Relaxed structures: ZnMoF6

In ZnMoF6, every F atom was replaced by H or Cl. Each began in the structure of ZnMoF6, and the atoms and the lattice relaxed within its symmetry.

ZnMoF6 (R-3), spin-polarized, relaxed in r2SCAN (VASP):
{"group": "R-3", "cell": {"a": 5.057, "c": 14.14}, "sites": [["F", "18f", 0.0081, 0.6374, 0.2498], ["Mo", "3b", 0, 0, 0.5], ["Zn", "3a", 0, 0, 0]]}

ZnMoH6 (R-3m), unstable to distortion according to a learned potential, relaxed in PBEsol (VASP):
{"group": "R-3m", "cell": {"a": 3.471, "c": 14.056}, "sites": [["H", "18h", 0.0278, 0.5139, 0.4365], ["Mo", "3b", 0, 0, 0.5], ["Zn", "3a", 0, 0, 0]]}

ZnMoCl6 (R-3), spin-polarized, relaxed in PBEsol (VASP):
{"group": "R-3", "cell": {"a": 6.022, "c": 16.325}, "sites": [["Cl", "18f", 0.0025, 0.6787, 0.5826], ["Mo", "3b", 0, 0, 0.5], ["Zn", "3a", 0, 0, 0]]}
